Monoclinic TaMo5N6 from first principles

The starting structure is that of MoN (P6_3/mmc), with 1/6 of the Mo replaced by Ta in one ordered arrangement.

Quantum ESPRESSO relaxed the cell in LDA, with GBRV 1.5 ultrasoft LDA pseudopotentials, cutoffs of 50 Ry for the orbitals and 400 Ry for the density, and Gaussian smearing of 0.1 eV. A copy was also relaxed with the machine-learned potential MACE-MPA-0.

Computing times, on virtual CPUs of a shared server
Method | k-points | One run
LDA (Quantum ESPRESSO) | 10×5×10 | 2.4 min on 16 CPUs
MACE-MPA-0 | n/a | under 1 s on 1 CPU
One run is the wall time to compute the 12-atom cell from scratch, at fixed geometry with those k-points, plus any analysis of its bands, orbitals and charges, which differs between methods.

A machine-learned potential finds that this structure, once disturbed, distorts and gains at least 6 meV per atom. The density of states is a broadened average over interpolated bands, and can be 20% or more from the value at the Fermi level itself.

The crystal is monoclinic (C2/m). Its primitive cell in extended XYZ format, in Å:
12
Lattice="0.5358 -2.7787 0 0.0025 0.0005 -5.6345 6.937 2.7786 0.0001" pbc="T T T"
N 6.405 1.235 -4.228
N 5.867 -0.31 -1.401
N 4.279 -0.616 -4.205
N 3.196 0.616 -1.429
N 1.609 0.31 -4.234
N 1.07 -1.235 -1.406
Mo 0.001 0 -2.817
Mo 4.758 0.918 -5.634
Mo 4.799 0.925 -2.819
Mo 2.717 -0.917 0
Mo 2.676 -0.925 -2.816
Ta 0 0 0

At 0 K, MACE-MPA-0 finds it unstable, with imaginary vibration in a supercell of 24 atoms (down to 29i cm⁻¹).

Property | LDA | MACE-MPA-0
Formation energy (eV/atom) | −0.945 | −0.485
Volume per atom (Å³) | 9.75 | 10.16
Bulk modulus (GPa) | n/a | 402
Density of states within 0.4 eV of E_F (states/eV per atom) | 0.41 | n/a

It has no band gap in LDA, and the states at the Fermi level are mainly Mo d.